Relaxed structures: In6S7

In In6S7 at 6 GPa, every In atom was replaced by Al or Ga. Each began in the structure of In6S7, and the atoms and the lattice relaxed at 6 GPa within its symmetry.

Al6S7 (P21/m), at 6 GPa, relaxed in PBEsol (VASP):
{"group": "P2_1/m", "cell": {"a": 8.117, "b": 3.472, "c": 15.358, "beta": 101.4}, "sites": [["Al", "2e", 0.0231, 0.75, 0.608], ["Al", "2e", 0.0461, 0.75, 0.1137], ["Al", "2e", 0.1891, 0.25, 0.8029], ["Al", "2e", 0.3244, 0.75, 0.4685], ["Al", "2e", 0.3562, 0.25, 0.0455], ["Al", "2e", 0.4347, 0.75, 0.2717], ["S", "2e", 0.1169, 0.75, 0.3371], ["S", "2e", 0.1601, 0.75, 0.9856], ["S", "2e", 0.1692, 0.25, 0.5306], ["S", "2e", 0.2354, 0.25, 0.1737], ["S", "2e", 0.2616, 0.75, 0.7209], ["S", "2e", 0.4491, 0.25, 0.9057], ["S", "2e", 0.4625, 0.25, 0.4059]]}

Ga6S7 (P21/m), at 6 GPa, relaxed in PBEsol (VASP):
{"group": "P2_1/m", "cell": {"a": 8.209, "b": 3.555, "c": 15.288, "beta": 100.41}, "sites": [["Ga", "2e", 0.0145, 0.75, 0.6072], ["Ga", "2e", 0.0663, 0.75, 0.1255], ["Ga", "2e", 0.1823, 0.25, 0.813], ["Ga", "2e", 0.3275, 0.75, 0.4674], ["Ga", "2e", 0.3528, 0.25, 0.0471], ["Ga", "2e", 0.4666, 0.75, 0.2714], ["S", "2e", 0.1241, 0.75, 0.3379], ["S", "2e", 0.1621, 0.75, 0.9917], ["S", "2e", 0.1704, 0.25, 0.533], ["S", "2e", 0.2445, 0.25, 0.1822], ["S", "2e", 0.245, 0.75, 0.7268], ["S", "2e", 0.4454, 0.25, 0.9053], ["S", "2e", 0.4696, 0.25, 0.4047]]}
